Relaxed structures: SnS2

In SnS2, a fraction x of the S atoms was replaced by Te. Every composition used one cell of 12 atoms with 8 of these sites, and the atoms and the lattice relaxed.

SnS2 (P42/nmc), relaxed in r2SCAN+D3(BJ) (our DFT code):
{"group": "P4_2/nmc", "origin": 2, "cell": {"a": 3.758, "c": 10.996}, "sites": [["S", "4d", 0.25, 0.25, 0.3878], ["Sn", "2a", 0.25, 0.75, 0.25]]}

SnS2 (P42/nmc), relaxed in LDA (VASP):
{"group": "P4_2/nmc", "origin": 2, "cell": {"a": 3.749, "c": 10.292}, "sites": [["S", "4d", 0.25, 0.25, 0.3984], ["Sn", "2a", 0.25, 0.75, 0.25]]}

SnS2 (P42/nmc), relaxed in vdW-DF3-opt2 (Quantum ESPRESSO):
{"group": "P4_2/nmc", "origin": 2, "cell": {"a": 3.785, "c": 10.698}, "sites": [["S", "4d", 0.25, 0.25, 0.394], ["Sn", "2a", 0.25, 0.75, 0.25]]}

SnS2 (P42/nmc), relaxed in r2SCAN+D3(BJ)-ATM (our DFT code):
{"group": "P4_2/nmc", "origin": 2, "cell": {"a": 3.76, "c": 11.06}, "sites": [["S", "4d", 0.25, 0.25, 0.387], ["Sn", "2a", 0.25, 0.75, 0.25]]}

Sn4TeS7 (Fmm2), relaxed in rVV10 (our DFT code):
{"group": "Fmm2", "cell": {"a": 7.697, "b": 7.867, "c": 22.055}, "sites": [["S", "4a", 0, 0, 0.0731], ["S", "4a", 0, 0, 0.312], ["S", "4a", 0, 0, 0.5729], ["S", "8b", 0.25, 0.25, 0.1736], ["S", "8b", 0.25, 0.25, 0.434], ["Sn", "8c", 0, 0.2458, 0.2439], ["Sn", "8d", 0.25, 0, 0.5033], ["Te", "4a", 0, 0, 0.8324]]}

Sn4TeS7 (Fmm2), relaxed in HSE06+D3(BJ) (our DFT code):
{"group": "Fmm2", "cell": {"a": 7.497, "b": 7.633, "c": 21.889}, "sites": [["S", "4a", 0, 0, 0.0716], ["S", "4a", 0, 0, 0.3116], ["S", "4a", 0, 0, 0.5714], ["S", "8b", 0.25, 0.25, 0.1751], ["S", "8b", 0.25, 0.25, 0.4353], ["Sn", "8c", 0, 0.2456, 0.2441], ["Sn", "8d", 0.2499, 0, 0.0032], ["Te", "4a", 0, 0, 0.8301]]}

SnTeS (P42mc), relaxed in r2SCAN+D3(BJ) (our DFT code):
{"group": "P4_2mc", "cell": {"a": 4.014, "c": 11.535}, "sites": [["S", "2b", 0.5, 0.5, 0.3624], ["Sn", "2c", 0, 0.5, 0.489], ["Te", "2a", 0, 0, 0.1485]]}

SnTeS (P42mc), relaxed in rVV10 (our DFT code):
{"group": "P4_2mc", "cell": {"a": 4.113, "c": 11.221}, "sites": [["S", "2b", 0.5, 0.5, 0.3556], ["Sn", "2c", 0, 0.5, 0.4879], ["Te", "2a", 0, 0, 0.1565]]}

SnTeS (P42mc), relaxed in LDA (VASP) (doubtful: it relaxed to a cell whose proportions differ from the given one's by over 8%):
{"group": "P4_2mc", "cell": {"a": 4.054, "c": 10.391}, "sites": [["S", "2b", 0.5, 0.5, 0.3479], ["Sn", "2c", 0, 0.5, 0.4872], ["Te", "2a", 0, 0, 0.1649]]}

SnTeS (P42mc), relaxed in vdW-DF3-opt2 (Quantum ESPRESSO):
{"group": "P4_2mc", "cell": {"a": 4.064, "c": 11.063}, "sites": [["S", "2b", 0.5, 0.5, 0.3544], ["Sn", "2c", 0, 0.5, 0.488], ["Te", "2a", 0, 0, 0.1576]]}

SnTeS (P42mc), relaxed in r2SCAN+D3(BJ)-ATM (our DFT code):
{"group": "P4_2mc", "cell": {"a": 4.017, "c": 11.596}, "sites": [["S", "2b", 0.5, 0.5, 0.3632], ["Sn", "2c", 0, 0.5, 0.489], ["Te", "2a", 0, 0, 0.1478]]}

SnTeS (P42mc), relaxed in HSE06+D3(BJ) (our DFT code):
{"group": "P4_2mc", "cell": {"a": 3.971, "c": 11.07}, "sites": [["S", "2b", 0.5, 0.5, 0.3576], ["Sn", "2c", 0, 0.5, 0.4887], ["Te", "2a", 0, 0, 0.1537]]}

Sn2Te3S (Fmm2), relaxed in rVV10 (our DFT code):
{"group": "Fmm2", "cell": {"a": 8.473, "b": 8.505, "c": 23.206}, "sites": [["S", "4a", 0, 0, 0.1847], ["S", "4a", 0, 0, 0.4326], ["Sn", "8c", 0, 0.2386, 0.4966], ["Sn", "8d", 0.2401, 0, 0.2475], ["Te", "4a", 0, 0, 0.6668], ["Te", "4a", 0, 0, 0.9174], ["Te", "8b", 0.25, 0.25, 0.0772], ["Te", "8b", 0.25, 0.25, 0.3279]]}

Sn2Te3S (Fmm2), relaxed in HSE06+D3(BJ) (our DFT code):
{"group": "Fmm2", "cell": {"a": 8.149, "b": 8.159, "c": 23.101}, "sites": [["S", "4a", 0, 0, 0.1851], ["S", "4a", 0, 0, 0.4339], ["Sn", "8c", 0, 0.2387, 0.4972], ["Sn", "8d", 0.2409, 0, 0.2472], ["Te", "4a", 0, 0, 0.6692], ["Te", "4a", 0, 0, 0.9205], ["Te", "8b", 0.25, 0.25, 0.0757], ["Te", "8b", 0.25, 0.25, 0.3255]]}

SnTe2 (P42/nmc), relaxed in r2SCAN+D3(BJ) (our DFT code):
{"group": "P4_2/nmc", "origin": 2, "cell": {"a": 4.263, "c": 12.089}, "sites": [["Sn", "2a", 0.25, 0.75, 0.25], ["Te", "4d", 0.25, 0.25, 0.3978]]}

SnTe2 (P42/nmc), relaxed in rVV10 (our DFT code) (doubtful: it relaxed to a cell whose proportions differ from the given one's by over 8%):
{"group": "P4_2/nmc", "origin": 2, "cell": {"a": 4.41, "c": 11.514}, "sites": [["Sn", "2a", 0.25, 0.75, 0.25], ["Te", "4d", 0.25, 0.25, 0.4089]]}

SnTe2 (P42/nmc), relaxed in LDA (VASP) (doubtful: it relaxed to a cell whose proportions differ from the given one's by over 8%):
{"group": "P4_2/nmc", "origin": 2, "cell": {"a": 4.308, "c": 10.935}, "sites": [["Sn", "2a", 0.25, 0.75, 0.25], ["Te", "4d", 0.25, 0.25, 0.4143]]}

SnTe2 (P42/nmc), relaxed in vdW-DF3-opt2 (Quantum ESPRESSO) (doubtful: it relaxed to a cell whose proportions differ from the given one's by over 8%):
{"group": "P4_2/nmc", "origin": 2, "cell": {"a": 4.357, "c": 11.276}, "sites": [["Sn", "2a", 0.25, 0.75, 0.25], ["Te", "4d", 0.25, 0.25, 0.4115]]}

SnTe2 (P42/nmc), relaxed in HSE06+D3(BJ) (our DFT code):
{"group": "P4_2/nmc", "origin": 2, "cell": {"a": 4.204, "c": 11.586}, "sites": [["Sn", "2a", 0.25, 0.75, 0.25], ["Te", "4d", 0.25, 0.25, 0.4034]]}
